TaNbW2 (C2/c)

This crystal was derived from TaNbW2 (C2/m; itself made from W by substitution) by rearranging the Nb and W atoms into a pattern of space group C2/c.

Structure relaxed by PBE in the program GPAW. Relaxed separately: the machine-learned potential PET-OMAD-S.

Computing times, on virtual CPUs of a shared server
Method | k-points | One run
PBE (GPAW) | 8×8×8 | 5 min on 8 CPUs
revTPSS (VASP) | 8×8×8 | not given
PET-OMAD-S | n/a | under 1 s on 1 CPU
One run is the wall time to compute the 8-atom cell from scratch, at fixed geometry with those k-points, plus any analysis of its bands, orbitals and charges, which differs between methods.

The density of states is a broadened average over interpolated bands, and can be 20% or more from the value at the Fermi level itself. The k-mesh alone can make changes of about 3% in the density of states, so its trend here is hardly resolved.

Method | Formation energy (eV/atom) | Volume per atom (Å³) | Bulk modulus (GPa) | Density of states within 0.4 eV of E_F (states/eV per atom)
PBE | −0.057 | 16.95 | n/a | 0.72
PET-OMAD-S | −0.034 | 16.52 | 225 | n/a

It has no band gap in PBE, and the states at the Fermi level are mainly W d, Ta d and Nb d.

At 0 K, PET-OMAD-S finds no imaginary vibration in a supercell of 64 atoms.

The crystal is monoclinic (C2/c). Its primitive cell in POSCAR format:
TaNbW2
1.0
1.871 -4.5673 2.6545
1.8576 4.5567 2.6339
-5.6042 0.0013 0.0226
Nb W Ta
2 4 2
Direct
0 0 0.5
0 0.5 0.5
0.5 0.5 0
0.5 0 0
0 0.5 0
0.5 0 0.5
0 0 0
0.5 0.5 0.5